Relaxed structures: PdTe2

In PdTe2, one Pd atom in 9 was replaced by Be, Ca or Er. All runs used one cell of 27 atoms, in which the atoms and the lattice relaxed.

PdTe2 (P-3m1), relaxed in HSEsol:
{"group": "P-3m1", "cell": {"a": 4.023, "c": 5.039}, "sites": [["Pd", "1a", 0, 0, 0], ["Te", "2d", "1/3", "2/3", 0.7344]]}

Be substituting for Pd in PdTe2 (P-3m1), 1 in 9, relaxed in r2SCAN:
{"group": "R-3m", "cell": {"a": 12.132, "c": 15.703}, "sites": [["Be", "3a", 0, 0, 0], ["Pd", "6c", 0, 0, 0.333], ["Pd", "18f", 0, 0.3315, 0], ["Te", "18h", 0.1075, 0.2149, 0.9126], ["Te", "18h", 0.1098, 0.5549, 0.2468], ["Te", "18h", 0.111, 0.5555, 0.9111]]}

Be substituting for Pd in PdTe2 (P-3m1), 1 in 9, relaxed in PBEsol:
{"group": "R-3m", "cell": {"a": 12.032, "c": 15.259}, "sites": [["Be", "3a", 0, 0, 0], ["Pd", "6c", 0, 0, 0.3342], ["Pd", "18f", 0, 0.3314, 0], ["Te", "18h", 0.1072, 0.2144, 0.9111], ["Te", "18h", 0.1094, 0.5547, 0.2442], ["Te", "18h", 0.1111, 0.2221, 0.2435]]}

Be substituting for Pd in PdTe2 (P-3m1), 1 in 9, relaxed in HSE06:
{"group": "R-3m", "cell": {"a": 12.083, "c": 15.449}, "sites": [["Be", "3a", 0, 0, 0], ["Pd", "6c", 0, 0, 0.3331], ["Pd", "18f", 0, 0.3311, 0], ["Te", "18h", 0.1071, 0.2141, 0.9121], ["Te", "18h", 0.1094, 0.5547, 0.247], ["Te", "18h", 0.111, 0.5555, 0.9112]]}

Be substituting for Pd in PdTe2 (P-3m1), 1 in 9, relaxed in HSEsol:
{"group": "R-3m", "cell": {"a": 11.98, "c": 15.21}, "sites": [["Be", "3a", 0, 0, 0], ["Pd", "6c", 0, 0, 0.3335], ["Pd", "18f", 0, 0.3313, 0], ["Te", "18h", 0.1074, 0.2148, 0.9114], ["Te", "18h", 0.1095, 0.5547, 0.2457], ["Te", "18h", 0.111, 0.5555, 0.9105]]}

Ca substituting for Pd in PdTe2 (P-3m1), 1 in 9, relaxed in r2SCAN:
{"group": "R-3m", "cell": {"a": 12.472, "c": 16.114}, "sites": [["Ca", "3a", 0, 0, 0], ["Pd", "6c", 0, 0, 0.3443], ["Pd", "18f", 0, 0.3404, 0], ["Te", "18h", 0.0757, 0.5378, 0.5813], ["Te", "18h", 0.1067, 0.2135, 0.566], ["Te", "18h", 0.1087, 0.2175, 0.2579]]}

Ca substituting for Pd in PdTe2 (P-3m1), 1 in 9, relaxed in PBEsol:
{"group": "R-3m", "cell": {"a": 12.332, "c": 15.393}, "sites": [["Ca", "3a", 0, 0, 0], ["Pd", "6c", 0, 0, 0.3339], ["Pd", "18f", 0, 0.3403, 0], ["Te", "18h", 0.0825, 0.5413, 0.5796], ["Te", "18h", 0.1083, 0.2166, 0.5741], ["Te", "18h", 0.1103, 0.2206, 0.2463]]}

Ca substituting for Pd in PdTe2 (P-3m1), 1 in 9, relaxed in HSE06:
{"group": "R-3m", "cell": {"a": 12.523, "c": 15.8}, "sites": [["Ca", "3a", 0, 0, 0], ["Pd", "6c", 0, 0, 0.3441], ["Pd", "18f", 0, 0.342, 0], ["Te", "18h", 0.0709, 0.5355, 0.5817], ["Te", "18h", 0.1047, 0.2095, 0.5643], ["Te", "18h", 0.1088, 0.2175, 0.2591]]}

Ca substituting for Pd in PdTe2 (P-3m1), 1 in 9, relaxed in HSEsol:
{"group": "R-3m", "cell": {"a": 12.359, "c": 15.551}, "sites": [["Ca", "3a", 0, 0, 0], ["Pd", "6c", 0, 0, 0.3423], ["Pd", "18f", 0, 0.3413, 0], ["Te", "18h", 0.0731, 0.5365, 0.5806], ["Te", "18h", 0.1058, 0.2116, 0.5656], ["Te", "18h", 0.1092, 0.2184, 0.2561]]}
